Relaxed structures: Fe2CoPd

Films of Fe2CoPd with (110) faces were cut to different thicknesses. Each has the bulk's composition, and bare surfaces. Indices refer to the conventional cell of the ordered crystal (P4/mmm). The in-plane lattice was held at the bulk's, and all atoms relaxed.

Fe2CoPd (P4/mmm), spin-polarized, relaxed in PBE:
{"group": "P4/mmm", "cell": {"a": 2.747, "c": 6.745}, "sites": [["Co", "1d", 0.5, 0.5, 0.5], ["Fe", "2g", 0, 0, 0.2763], ["Pd", "1c", 0.5, 0.5, 0]]}

The (110) surface of Fe2CoPd (P4/mmm), 5.8 Å film, spin-polarized, relaxed in PBE:
12
Lattice="6.7445 0 0 0 3.8851 0 0 0 16.883" pbc="T T F"
Pd 0 0 6.467
Co 3.372 0 6.585
Fe 1.924 1.943 6.563
Fe 4.821 1.943 6.563
Fe 1.829 0 8.442
Fe 4.915 0 8.442
Pd 0 1.943 8.442
Co 3.372 1.943 8.442
Co 3.372 0 10.298
Fe 1.924 1.943 10.32
Fe 4.821 1.943 10.32
Pd 0 0 10.416

The (110) surface of Fe2CoPd (P4/mmm), 7.8 Å film, spin-polarized, relaxed in PBE:
16
Lattice="6.7445 0 0 0 3.8851 0 0 0 18.8245" pbc="T T F"
Pd 0 0 6.46
Co 3.372 0 6.574
Fe 1.934 1.943 6.579
Fe 4.81 1.943 6.579
Fe 1.842 0 8.42
Fe 4.902 0 8.42
Pd 0 1.943 8.41
Co 3.372 1.943 8.473
Pd 0 0 10.415
Co 3.372 0 10.351
Fe 1.842 1.943 10.404
Fe 4.902 1.943 10.404
Fe 1.934 0 12.246
Fe 4.81 0 12.246
Co 3.372 1.943 12.25
Pd 0 1.943 12.364
